Computed properties of WSe3 (P21/c)

WSe3 was modelled from WO3 (P21/c) by replacing O by Se.

Method
PBEsol: plane-wave DFT (VASP), gave the structure
HSE06: hybrid DFT (VASP), at the PBEsol geometry
LAK: meta-GGA DFT (VASP), at the PBEsol geometry

Computing times, on virtual CPUs of a shared server
Method | k-points | One run
PBEsol (VASP) | 2×3×2 | 7.1 min on 12 CPUs
LAK (VASP) | 2×3×2 | 7.5 min on 16 CPUs
HSE06 (VASP) | 1×1×1 | 8.9 min on 1 CPU
One run is the wall time to compute the 32-atom cell from scratch, at fixed geometry with those k-points, plus any analysis of its bands, orbitals and charges, which differs between methods.

The cell's proportions changed by 41% as it relaxed. Spin-orbit coupling is left out of the properties listed below, though the crystal holds W.

Structure
data_WSe3
_symmetry_space_group_name_H-M 'P21/c'
_symmetry_Int_Tables_number 14
_cell_length_a 7.295
_cell_length_b 8.697
_cell_length_c 8.71
_cell_angle_alpha 90
_cell_angle_beta 124.12
_cell_angle_gamma 90
loop_
_atom_site_label
_atom_site_fract_x
_atom_site_fract_y
_atom_site_fract_z
Se1 0.0104 0.1484 0.0059
Se2 0.0289 0.4974 0.1611
Se3 0.5182 0.2751 0.0202
W1 0.1128 0.7534 0.3032

W has 5 Se at 2.24 to 2.47 Å.

Properties
Band gap (eV): PBEsol gives 0.28, HSE06 gives 0.80, LAK gives 0.47
Formation energy (eV/atom): PBEsol gives −0.073
Volume per atom (Å³): PBEsol gives 28.60

The PBEsol gap is so narrow that the bands may be crossed or inverted. The machine-learned potential PET-OMAD-S has no result, as it relaxes the crystal to another structure.